Computed properties of In3Ti2AlO9 (P-3m1)

This crystal was built from LaAlO3 (Pm-3m) by replacing 66.7% of the Al by Ti in an ordered pattern, then replacing La by In.

The geometry is from PBE (VASP, 520 eV cutoff) under symmetry constraints.

Computing times, on virtual CPUs of a shared server
Method | k-points | One run
PBE (VASP) | 7×7×5 | 2 min on 4 CPUs
SCAN (VASP) | 7×7×5 | 2.9 min on 6 CPUs
One run is the wall time to compute the 15-atom cell from scratch, at fixed geometry with those k-points, plus any analysis of its bands, orbitals and charges, which differs between methods.

A machine-learned potential finds that this structure, once disturbed, distorts and gains at least 155 meV per atom. The density of states is a broadened average over interpolated bands, and can be 20% or more from the value at the Fermi level itself.

data_In3Ti2AlO9
_symmetry_space_group_name_H-M 'P-3m1'
_symmetry_Int_Tables_number 164
_cell_length_a 5.441
_cell_length_b 5.441
_cell_length_c 6.777
_cell_angle_alpha 90
_cell_angle_beta 90
_cell_angle_gamma 120
loop_
_atom_site_label
_atom_site_fract_x
_atom_site_fract_y
_atom_site_fract_z
O1 0.1672 0.3344 0.3431
O2 0 0.5 0
Ti1 0.3333 0.6667 0.1601
Al1 0 0 0.5
In1 0.6667 0.3333 0.3887
In2 0 0 0

Property | PBE
Formation energy (eV/atom) | −2.015
Volume per atom (Å³) | 11.58
Density of states within 0.4 eV of E_F (states/eV per atom) | 0.18

It has no band gap in PBE, and the states at the Fermi level are mainly In s and O p. The machine-learned potential MACE-MPA-0 has no result, as it relaxes the crystal to another structure.